Relaxed structures: Sn2AsBr

A uniaxial stress strained Sn2AsBr along [100]. Positive strain is tensile. Indices refer to the conventional cell of the ordered crystal (Amm2). The atoms and the rest of the lattice relaxed, so that the only stress is the imposed one.

Sn2AsBr (Amm2), unstable to distortion according to a learned potential, relaxed in rev-vdW-DF2 (VASP):
{"group": "Amm2", "cell": {"a": 4.255, "b": 4.342, "c": 12.02}, "sites": [["As", "2b", 0.5, 0, 0.353], ["Br", "2a", 0, 0, 0.6274], ["Sn", "2a", 0, 0, 0.8861], ["Sn", "2b", 0.5, 0, 0.1334]]}

Sn2AsBr (Amm2), -3% uniaxial strain along [100], relaxed in rev-vdW-DF2 (VASP):
{"group": "Amm2", "cell": {"a": 4.128, "b": 4.407, "c": 12.069}, "sites": [["As", "2b", 0.5, 0, 0.3518], ["Br", "2a", 0, 0, 0.6274], ["Sn", "2a", 0, 0, 0.8885], ["Sn", "2b", 0.5, 0, 0.1323]]}

Sn2AsBr (Amm2), -1.5% uniaxial strain along [100], relaxed in rev-vdW-DF2 (VASP):
{"group": "Amm2", "cell": {"a": 4.191, "b": 4.375, "c": 12.047}, "sites": [["As", "2b", 0.5, 0, 0.3523], ["Br", "2a", 0, 0, 0.6275], ["Sn", "2a", 0, 0, 0.8873], ["Sn", "2b", 0.5, 0, 0.1329]]}

Sn2AsBr (Amm2), +1.5% uniaxial strain along [100], relaxed in rev-vdW-DF2 (VASP):
{"group": "Amm2", "cell": {"a": 4.319, "b": 4.311, "c": 11.998}, "sites": [["As", "2b", 0.5, 0, 0.6462], ["Br", "2a", 0, 0, 0.3727], ["Sn", "2a", 0, 0, 0.115], ["Sn", "2b", 0.5, 0, 0.866]]}

Sn2AsBr (Amm2), +3% uniaxial strain along [100], relaxed in rev-vdW-DF2 (VASP):
{"group": "Amm2", "cell": {"a": 4.383, "b": 4.282, "c": 11.979}, "sites": [["As", "2b", 0.5, 0, 0.6454], ["Br", "2a", 0, 0, 0.3729], ["Sn", "2a", 0, 0, 0.1163], ["Sn", "2b", 0.5, 0, 0.8654]]}

Sn2AsBr (Amm2), +3% uniaxial strain along [100], other dimensions held, relaxed in rev-vdW-DF2 (VASP):
{"group": "Amm2", "cell": {"a": 4.383, "b": 4.342, "c": 12.019}, "sites": [["As", "2b", 0.5, 0, 0.6454], ["Br", "2a", 0, 0, 0.373], ["Sn", "2a", 0, 0, 0.1174], ["Sn", "2b", 0.5, 0, 0.8643]]}
